Relaxed structures: Pd3Cu

In Pd3Cu, one Cu atom in 8 was replaced by Co, Ni or Cd. All runs used one cell of 32 atoms, in which the atoms and the lattice relaxed.

Pd3Cu (Pm-3m), relaxed in r2SCAN:
{"group": "Pm-3m", "cell": {"a": 3.837}, "sites": [["Cu", "1a", 0, 0, 0], ["Pd", "3c", 0, 0.5, 0.5]]}

Pd3Cu (Pm-3m), relaxed in HSE06:
{"group": "Pm-3m", "cell": {"a": 3.848}, "sites": [["Cu", "1a", 0, 0, 0], ["Pd", "3c", 0, 0.5, 0.5]]}

Co substituting for Cu in Pd3Cu (Pm-3m), 1 in 8, spin-polarized, relaxed in r2SCAN:
{"group": "Pm-3m", "cell": {"a": 7.678}, "sites": [["Co", "1a", 0, 0, 0], ["Cu", "1b", 0.5, 0.5, 0.5], ["Cu", "3c", 0, 0.5, 0.5], ["Cu", "3d", 0, 0, 0.5], ["Pd", "12i", 0, 0.25, 0.25], ["Pd", "12j", 0.2502, 0.2502, 0.5]]}

Co substituting for Cu in Pd3Cu (Pm-3m), 1 in 8, spin-polarized, relaxed in PBEsol:
{"group": "Pm-3m", "cell": {"a": 7.617}, "sites": [["Co", "1a", 0, 0, 0], ["Cu", "1b", 0.5, 0.5, 0.5], ["Cu", "3c", 0, 0.5, 0.5], ["Cu", "3d", 0, 0, 0.5], ["Pd", "12i", 0, 0.2491, 0.2491], ["Pd", "12j", 0.2499, 0.2499, 0.5]]}

Ni substituting for Cu in Pd3Cu (Pm-3m), 1 in 8, relaxed in r2SCAN:
{"group": "Pm-3m", "cell": {"a": 7.667}, "sites": [["Cu", "1b", 0.5, 0.5, 0.5], ["Cu", "3c", 0, 0.5, 0.5], ["Cu", "3d", 0, 0, 0.5], ["Ni", "1a", 0, 0, 0], ["Pd", "12i", 0, 0.2492, 0.2492], ["Pd", "12j", 0.2498, 0.2498, 0.5]]}

Ni substituting for Cu in Pd3Cu (Pm-3m), 1 in 8, relaxed in PBEsol:
{"group": "Pm-3m", "cell": {"a": 7.612}, "sites": [["Cu", "1b", 0.5, 0.5, 0.5], ["Cu", "3c", 0, 0.5, 0.5], ["Cu", "3d", 0, 0, 0.5], ["Ni", "1a", 0, 0, 0], ["Pd", "12i", 0, 0.2492, 0.2492], ["Pd", "12j", 0.2498, 0.2498, 0.5]]}

Cd substituting for Cu in Pd3Cu (Pm-3m), 1 in 8, relaxed in r2SCAN:
{"group": "Pm-3m", "cell": {"a": 7.715}, "sites": [["Cd", "1a", 0, 0, 0], ["Cu", "1b", 0.5, 0.5, 0.5], ["Cu", "3c", 0, 0.5, 0.5], ["Cu", "3d", 0, 0, 0.5], ["Pd", "12i", 0, 0.2546, 0.2546], ["Pd", "12j", 0.2513, 0.2513, 0.5]]}

Cd substituting for Cu in Pd3Cu (Pm-3m), 1 in 8, relaxed in PBEsol:
{"group": "Pm-3m", "cell": {"a": 7.657}, "sites": [["Cd", "1a", 0, 0, 0], ["Cu", "1b", 0.5, 0.5, 0.5], ["Cu", "3c", 0, 0.5, 0.5], ["Cu", "3d", 0, 0, 0.5], ["Pd", "12i", 0, 0.2545, 0.2545], ["Pd", "12j", 0.2512, 0.2512, 0.5]]}

Cd substituting for Cu in Pd3Cu (Pm-3m), 1 in 8, relaxed in HSE06:
{"group": "Pm-3m", "cell": {"a": 7.737}, "sites": [["Cd", "1a", 0, 0, 0], ["Cu", "1b", 0.5, 0.5, 0.5], ["Cu", "3c", 0, 0.5, 0.5], ["Cu", "3d", 0, 0, 0.5], ["Pd", "12i", 0, 0.2543, 0.2543], ["Pd", "12j", 0.2513, 0.2513, 0.5]]}
